Relaxed structures: Y2AuZn

In Y2AuZn, one Au atom in 8 was replaced by Pd, Ag or Cd. All runs used one cell of 32 atoms, in which the atoms and the lattice relaxed.

Y2AuZn (P4/mmm), relaxed in r2SCAN:
{"group": "P4/mmm", "cell": {"a": 3.595, "c": 7.047}, "sites": [["Au", "1c", 0.5, 0.5, 0], ["Y", "2g", 0, 0, 0.2508], ["Zn", "1d", 0.5, 0.5, 0.5]]}

Y2AuZn (P4/mmm), relaxed in PBEsol:
{"group": "P4/mmm", "cell": {"a": 3.557, "c": 6.961}, "sites": [["Au", "1c", 0.5, 0.5, 0], ["Y", "2g", 0, 0, 0.2518], ["Zn", "1d", 0.5, 0.5, 0.5]]}

Y2AuZn (P4/mmm), relaxed in r2SCAN+SOC:
{"group": "P4/mmm", "cell": {"a": 3.592, "c": 7.032}, "sites": [["Au", "1c", 0.5, 0.5, 0], ["Y", "2g", 0, 0, 0.2497], ["Zn", "1d", 0.5, 0.5, 0.5]]}

Y2AuZn (P4/mmm), relaxed in HSE06:
{"group": "P4/mmm", "cell": {"a": 3.61, "c": 7.085}, "sites": [["Au", "1c", 0.5, 0.5, 0], ["Y", "2g", 0, 0, 0.2493], ["Zn", "1d", 0.5, 0.5, 0.5]]}

Y2AuZn (P4/mmm), relaxed in HSEsol:
{"group": "P4/mmm", "cell": {"a": 3.572, "c": 7.001}, "sites": [["Au", "1c", 0.5, 0.5, 0], ["Y", "2g", 0, 0, 0.25], ["Zn", "1d", 0.5, 0.5, 0.5]]}

Pd substituting for Au in Y2AuZn (P4/mmm), 1 in 8, relaxed in r2SCAN:
{"group": "I4/mmm", "cell": {"a": 10.147, "c": 14.089}, "sites": [["Au", "2b", 0, 0, 0.5], ["Au", "4c", 0, 0.5, 0], ["Au", "8h", 0.2495, 0.2495, 0.5], ["Pd", "2a", 0, 0, 0], ["Y", "16n", 0, 0.248, 0.1243], ["Y", "16n", 0, 0.2503, 0.3744], ["Zn", "4d", 0, 0.5, 0.25], ["Zn", "4e", 0, 0, 0.2487], ["Zn", "8f", 0.25, 0.25, 0.25]]}

Pd substituting for Au in Y2AuZn (P4/mmm), 1 in 8, relaxed in PBEsol:
{"group": "I4/mmm", "cell": {"a": 10.044, "c": 13.9}, "sites": [["Au", "2b", 0, 0, 0.5], ["Au", "4c", 0, 0.5, 0], ["Au", "8h", 0.249, 0.249, 0.5], ["Pd", "2a", 0, 0, 0], ["Y", "16n", 0, 0.2478, 0.1247], ["Y", "16n", 0, 0.2504, 0.3736], ["Zn", "4d", 0, 0.5, 0.25], ["Zn", "4e", 0, 0, 0.2493], ["Zn", "8f", 0.25, 0.25, 0.25]]}

Pd substituting for Au in Y2AuZn (P4/mmm), 1 in 8, relaxed in r2SCAN+SOC:
{"group": "I4/mmm", "cell": {"a": 10.139, "c": 14.067}, "sites": [["Au", "2b", 0, 0, 0.5], ["Au", "4c", 0, 0.5, 0], ["Au", "8h", 0.25, 0.25, 0.5], ["Pd", "2a", 0, 0, 0], ["Y", "16n", 0, 0.2484, 0.124], ["Y", "16n", 0, 0.2501, 0.375], ["Zn", "4d", 0, 0.5, 0.25], ["Zn", "4e", 0, 0, 0.2482], ["Zn", "8f", 0.25, 0.25, 0.25]]}

Pd substituting for Au in Y2AuZn (P4/mmm), 1 in 8, relaxed in HSE06:
{"group": "I4/mmm", "cell": {"a": 10.186, "c": 14.178}, "sites": [["Au", "2b", 0, 0, 0.5], ["Au", "4c", 0, 0.5, 0], ["Au", "8h", 0.2493, 0.2493, 0.5], ["Pd", "2a", 0, 0, 0], ["Y", "16n", 0, 0.2479, 0.1235], ["Y", "16n", 0, 0.2504, 0.3751], ["Zn", "4d", 0, 0.5, 0.25], ["Zn", "4e", 0, 0, 0.2488], ["Zn", "8f", 0.25, 0.25, 0.25]]}

Pd substituting for Au in Y2AuZn (P4/mmm), 1 in 8, relaxed in HSEsol:
{"group": "I4/mmm", "cell": {"a": 10.08, "c": 14.006}, "sites": [["Au", "2b", 0, 0, 0.5], ["Au", "4c", 0, 0.5, 0], ["Au", "8h", 0.2489, 0.2489, 0.5], ["Pd", "2a", 0, 0, 0], ["Y", "16n", 0, 0.2477, 0.1237], ["Y", "16n", 0, 0.2504, 0.3748], ["Zn", "4d", 0, 0.5, 0.25], ["Zn", "4e", 0, 0, 0.249], ["Zn", "8f", 0.25, 0.25, 0.25]]}

Ag substituting for Au in Y2AuZn (P4/mmm), 1 in 8, relaxed in r2SCAN:
{"group": "I4/mmm", "cell": {"a": 10.168, "c": 14.119}, "sites": [["Ag", "2a", 0, 0, 0], ["Au", "2b", 0, 0, 0.5], ["Au", "4c", 0, 0.5, 0], ["Au", "8h", 0.2463, 0.2463, 0], ["Y", "16n", 0, 0.2488, 0.3752], ["Y", "16n", 0, 0.2524, 0.1265], ["Zn", "4d", 0, 0.5, 0.25], ["Zn", "4e", 0, 0, 0.2463], ["Zn", "8f", 0.25, 0.25, 0.25]]}

Ag substituting for Au in Y2AuZn (P4/mmm), 1 in 8, relaxed in PBEsol:
{"group": "I4/mmm", "cell": {"a": 10.06, "c": 13.944}, "sites": [["Ag", "2a", 0, 0, 0], ["Au", "2b", 0, 0, 0.5], ["Au", "4c", 0, 0.5, 0], ["Au", "8h", 0.2469, 0.2469, 0], ["Y", "16n", 0, 0.2491, 0.3746], ["Y", "16n", 0, 0.2521, 0.1269], ["Zn", "4d", 0, 0.5, 0.25], ["Zn", "4e", 0, 0, 0.2468], ["Zn", "8f", 0.25, 0.25, 0.25]]}

Ag substituting for Au in Y2AuZn (P4/mmm), 1 in 8, relaxed in r2SCAN+SOC:
{"group": "I4/mmm", "cell": {"a": 10.162, "c": 14.09}, "sites": [["Ag", "2a", 0, 0, 0], ["Au", "2b", 0, 0, 0.5], ["Au", "4c", 0, 0.5, 0], ["Au", "8h", 0.2459, 0.2459, 0], ["Y", "16n", 0, 0.2487, 0.3758], ["Y", "16n", 0, 0.2527, 0.1261], ["Zn", "4d", 0, 0.5, 0.25], ["Zn", "4e", 0, 0, 0.2459], ["Zn", "8f", 0.25, 0.25, 0.25]]}

Ag substituting for Au in Y2AuZn (P4/mmm), 1 in 8, relaxed in HSE06:
{"group": "I4/mmm", "cell": {"a": 10.215, "c": 14.192}, "sites": [["Ag", "2a", 0, 0, 0], ["Au", "2b", 0, 0, 0.5], ["Au", "4c", 0, 0.5, 0], ["Au", "8h", 0.2467, 0.2467, 0], ["Y", "16n", 0, 0.2489, 0.3759], ["Y", "16n", 0, 0.2525, 0.1259], ["Zn", "4d", 0, 0.5, 0.25], ["Zn", "4e", 0, 0, 0.2465], ["Zn", "8f", 0.25, 0.25, 0.25]]}

Ag substituting for Au in Y2AuZn (P4/mmm), 1 in 8, relaxed in HSEsol:
{"group": "I4/mmm", "cell": {"a": 10.106, "c": 14.022}, "sites": [["Ag", "2a", 0, 0, 0], ["Au", "2b", 0, 0, 0.5], ["Au", "4c", 0, 0.5, 0], ["Au", "8h", 0.2469, 0.2469, 0], ["Y", "16n", 0, 0.249, 0.3755], ["Y", "16n", 0, 0.2523, 0.1261], ["Zn", "4d", 0, 0.5, 0.25], ["Zn", "4e", 0, 0, 0.2467], ["Zn", "8f", 0.25, 0.25, 0.25]]}

Cd substituting for Au in Y2AuZn (P4/mmm), 1 in 8, relaxed in r2SCAN:
{"group": "I4/mmm", "cell": {"a": 10.18, "c": 14.167}, "sites": [["Au", "2b", 0, 0, 0.5], ["Au", "4c", 0, 0.5, 0], ["Au", "8h", 0.2429, 0.2429, 0], ["Cd", "2a", 0, 0, 0], ["Y", "16n", 0, 0.2479, 0.3759], ["Y", "16n", 0, 0.2554, 0.128], ["Zn", "4d", 0, 0.5, 0.25], ["Zn", "4e", 0, 0, 0.245], ["Zn", "8f", 0.25, 0.25, 0.25]]}

Cd substituting for Au in Y2AuZn (P4/mmm), 1 in 8, relaxed in PBEsol:
{"group": "I4/mmm", "cell": {"a": 10.069, "c": 13.997}, "sites": [["Au", "2b", 0, 0, 0.5], ["Au", "4c", 0, 0.5, 0], ["Au", "8h", 0.243, 0.243, 0], ["Cd", "2a", 0, 0, 0], ["Y", "16n", 0, 0.2482, 0.3754], ["Y", "16n", 0, 0.2549, 0.1285], ["Zn", "4d", 0, 0.5, 0.25], ["Zn", "4e", 0, 0, 0.2451], ["Zn", "8f", 0.25, 0.25, 0.25]]}

Cd substituting for Au in Y2AuZn (P4/mmm), 1 in 8, relaxed in r2SCAN+SOC:
{"group": "I4/mmm", "cell": {"a": 10.176, "c": 14.131}, "sites": [["Au", "2b", 0, 0, 0.5], ["Au", "4c", 0, 0.5, 0], ["Au", "8h", 0.2424, 0.2424, 0], ["Cd", "2a", 0, 0, 0], ["Y", "16n", 0, 0.2478, 0.3765], ["Y", "16n", 0, 0.2558, 0.1277], ["Zn", "4d", 0, 0.5, 0.25], ["Zn", "4e", 0, 0, 0.2447], ["Zn", "8f", 0.25, 0.25, 0.25]]}

Cd substituting for Au in Y2AuZn (P4/mmm), 1 in 8, relaxed in HSE06:
{"group": "I4/mmm", "cell": {"a": 10.231, "c": 14.229}, "sites": [["Au", "2b", 0, 0, 0.5], ["Au", "4c", 0, 0.5, 0], ["Au", "8h", 0.2435, 0.2435, 0], ["Cd", "2a", 0, 0, 0], ["Y", "16n", 0, 0.2481, 0.3765], ["Y", "16n", 0, 0.2555, 0.1272], ["Zn", "4d", 0, 0.5, 0.25], ["Zn", "4e", 0, 0, 0.2455], ["Zn", "8f", 0.25, 0.25, 0.25]]}

Cd substituting for Au in Y2AuZn (P4/mmm), 1 in 8, relaxed in HSEsol:
{"group": "I4/mmm", "cell": {"a": 10.121, "c": 14.059}, "sites": [["Au", "2b", 0, 0, 0.5], ["Au", "4c", 0, 0.5, 0], ["Au", "8h", 0.2435, 0.2435, 0], ["Cd", "2a", 0, 0, 0], ["Y", "16n", 0, 0.2481, 0.3762], ["Y", "16n", 0, 0.2553, 0.1275], ["Zn", "4d", 0, 0.5, 0.25], ["Zn", "4e", 0, 0, 0.2456], ["Zn", "8f", 0.25, 0.25, 0.25]]}
